Relaxed structures: RuCo2Ni2Al5

Films of RuCo2Ni2Al5 with (110) faces were cut to different thicknesses. Each has the bulk's composition, and bare surfaces. The in-plane lattice was held at the bulk's, and all atoms relaxed.

The (110) surface of RuCo2Ni2Al5 (P4mm), 4.1 Å film, spin-polarized, relaxed in PBEsol:
20
Lattice="14.0264 0 0 0 4.116 0 0 0 15.0588" pbc="T T F"
Al 1.464 0 6.404
Al 4.241 0 6.396
Al 6.927 0 6.408
Al 9.769 0 6.462
Al 12.667 0 6.454
Ru 11.224 2.058 6.48
Ni 2.852 2.058 6.638
Co 5.581 2.058 6.624
Ni 8.3 2.058 6.633
Co 0.092 2.058 6.661
Co 0.092 0 8.398
Ni 2.852 0 8.421
Co 5.581 0 8.435
Ni 8.3 0 8.426
Ru 11.224 0 8.578
Al 9.769 2.058 8.596
Al 12.667 2.058 8.605
Al 1.464 2.058 8.655
Al 4.241 2.058 8.663
Al 6.927 2.058 8.651

The (110) surface of RuCo2Ni2Al5 (P4mm), 6.2 Å film, spin-polarized, relaxed in PBEsol:
30
Lattice="14.0264 0 0 0 4.116 0 0 0 17.1176" pbc="T T F"
Al 4.234 0 6.434
Al 6.937 0 6.445
Al 9.763 0 6.434
Al 1.427 0 6.459
Al 12.706 0 6.474
Ru 11.219 2.058 6.474
Co 0.093 2.058 6.621
Ni 2.842 2.058 6.632
Co 5.581 2.058 6.622
Ni 8.317 2.058 6.63
Co 0.098 0 8.559
Ni 2.842 0 8.559
Co 5.58 0 8.559
Ni 8.33 0 8.559
Ru 11.202 0 8.559
Al 1.413 2.058 8.559
Al 4.242 2.058 8.559
Al 6.938 2.058 8.559
Al 9.802 2.058 8.559
Al 12.67 2.058 8.559
Co 0.093 2.058 10.496
Ni 2.842 2.058 10.485
Co 5.581 2.058 10.496
Ni 8.317 2.058 10.488
Al 12.706 0 10.644
Ru 11.219 2.058 10.643
Al 1.427 0 10.658
Al 4.234 0 10.684
Al 6.937 0 10.673
Al 9.763 0 10.683

The (110) surface of RuCo2Ni2Al5 (P4mm), 8.2 Å film, spin-polarized, relaxed in PBEsol:
40
Lattice="14.0264 0 0 0 4.116 0 0 0 19.1764" pbc="T T F"
Al 9.753 0 6.424
Ru 11.22 2.058 6.433
Al 1.434 0 6.477
Al 4.233 0 6.458
Al 6.936 0 6.458
Al 12.715 0 6.465
Co 0.109 2.058 6.622
Ni 2.838 2.058 6.641
Co 5.583 2.058 6.647
Ni 8.3 2.058 6.607
Al 9.799 2.058 8.508
Al 12.668 2.058 8.532
Co 0.081 0 8.599
Ni 2.832 0 8.598
Co 5.589 0 8.603
Ni 8.345 0 8.601
Ru 11.205 0 8.563
Al 1.405 2.058 8.572
Al 4.237 2.058 8.571
Al 6.955 2.058 8.566
Al 1.405 0 10.604
Al 4.237 0 10.605
Al 6.955 0 10.61
Al 12.668 0 10.645
Co 0.081 2.058 10.577
Ni 2.832 2.058 10.578
Co 5.589 2.058 10.573
Ni 8.345 2.058 10.576
Ru 11.205 2.058 10.614
Al 9.799 0 10.668
Ni 2.838 0 12.536
Co 5.583 0 12.53
Co 0.109 0 12.554
Ni 8.3 0 12.569
Ru 11.22 0 12.743
Al 1.434 2.058 12.699
Al 4.233 2.058 12.718
Al 6.936 2.058 12.718
Al 12.715 2.058 12.712
Al 9.753 2.058 12.753
